Crystal record: ZrRuFeSn (F-43m)

This crystal was derived from TiRuFeGe (F-43m) by replacing Ti by Zr, then replacing Ge by Sn.

Method
The geometry is from r2SCAN (VASP, 500 eV cutoff) under symmetry constraints. Single-point runs followed with the hybrid HSE06 (VASP). Values from PBEsol (VASP) follow a separate relaxation.

Computing times, on virtual CPUs of a shared Intel Xeon server
Method | k-points | One run
r2SCAN (VASP) | 10×10×10 | not given
PBEsol (VASP) | 10×10×10 | not given
MS2 (GPAW) | 10×10×10 | 2.5 min on 2 CPUs
HSE06 (VASP) | 6×6×6 | not given
RPA@r2SCAN (VASP) | n/a | not given
PBEsol+DMFT (w2dynamics) | 16×16×16 | not given
One run is the wall time to compute the 4-atom cell from scratch, at fixed geometry with those k-points, plus any analysis of its bands, orbitals and charges, which differs between methods. The RPA's time for a cell covers about twenty starts of its program, on the primitive cell and several k-meshes, which count as one run. DMFT's k-points and times are for primitive cells, which can have fewer atoms, and one run covers its bands and all the iterations of its loop.

The properties listed below are for a state with no moment on Fe. The density of states is a broadened average over interpolated bands, and can be 20% or more from the value at the Fermi level itself.

Structure
data_ZrRuFeSn
_symmetry_space_group_name_H-M 'F-43m'
_symmetry_Int_Tables_number 216
_cell_length_a 6.338
_cell_length_b 6.338
_cell_length_c 6.338
_cell_angle_alpha 90
_cell_angle_beta 90
_cell_angle_gamma 90
loop_
_atom_site_label
_atom_site_fract_x
_atom_site_fract_y
_atom_site_fract_z
Zr1 0 0 0
Fe1 0.25 0.25 0.25
Sn1 0 0 0.5
Ru1 0.25 0.25 0.75

Properties
Property | r2SCAN | HSE06 | PBEsol
Band gap (eV) | 0.25 | 1.28 | 0.00
Formation energy (eV/atom) | −0.329 | n/a | −0.433
Volume per atom (Å³) | 15.91 | n/a | 15.58
Bulk modulus (GPa) | 196 | n/a | 200
Density of states at E_F (states/eV per atom) | n/a | n/a | 0.17
Shear modulus (GPa) | 110 | n/a | 103

The r2SCAN gap is so narrow that the bands may be crossed or inverted. The machine-learned potential SevenNet-0 disagrees on the shear modulus, giving 16 GPa. Dynamical mean-field theory (PBEsol+DMFT in w2dynamics; U = 6.6 eV and J = 0.82 eV on Fe d; U = 4.7 eV and J = 0.62 eV on Ru d) describes the paramagnet at 600 K. Such results depend on U and J. The paramagnet is a Fermi liquid. It has a mass enhancement of 1.5 and no large unscreened d moment.

Stability
At 0 K, PBEsol finds no imaginary vibration at the zone centre. The RPA's numerical error is about 5 meV per atom in a crystal with a clear gap and 15 in one without, or at times three times that, so it doesn't resolve smaller differences. Its formation energies count from magnetic elements whose own energies can be 0.1 to 0.2 eV per atom off. In RPA@r2SCAN (VASP), at the r2SCAN geometry, this crystal's formation energy from the elements is −0.454 eV/atom.